Relaxed structures: CaCo2As2

Films of CaCo2As2 with (101) faces were cut to different thicknesses. Each has the bulk's composition, and bare surfaces. Indices refer to the conventional cell of the ordered crystal (I4/mmm). The in-plane lattice was held at the bulk's, and all atoms relaxed.

The (101) surface of CaCo2As2 (I4/mmm), 3.7 Å film, spin-polarized, relaxed in PBE (VASP):
5
Lattice="4.0168 0 0 -2.0084 5.5107 0 0 0 15.736" pbc="T T F"
As 0 4.199 6.273
Co 2.008 4.03 7.179
Ca 0 1.463 7.868
Co 0 4.407 8.557
As 2.008 4.238 9.463

The (101) surface of CaCo2As2 (I4/mmm), 7.5 Å film, spin-polarized, relaxed in PBE (VASP):
10
Lattice="4.0168 0 0 -2.0084 5.5107 0 0 0 19.4798" pbc="T T F"
As 0 4.492 6.461
Co 2.008 3.907 7.253
Ca 0 1.429 7.52
Co 0 4.481 8.867
As 2.008 3.463 9.437
As 2.008 0.926 10.043
Co 2.008 5.419 10.613
Ca 0 2.96 11.959
Co 2.008 0.482 12.226
As 2.008 5.408 13.019

The (101) surface of CaCo2As2 (I4/mmm), 11.2 Å film, spin-polarized, relaxed in PBE (VASP):
15
Lattice="4.0168 0 0 -2.0084 5.5107 0 0 0 23.2235" pbc="T T F"
As 0 4.723 6.449
Co 2.008 4.062 7.19
Ca 0 1.524 7.576
Co 0 4.56 8.851
As 2.008 3.478 9.33
As 2.008 0.898 10.206
Co 2.008 5.337 10.716
Ca 0 2.926 11.612
Co 2.008 0.515 12.507
As 2.008 4.954 13.018
As 2.008 2.375 13.893
Co 0 1.292 14.372
Ca 0 4.328 15.648
Co 2.008 1.791 16.034
As 0 1.13 16.775
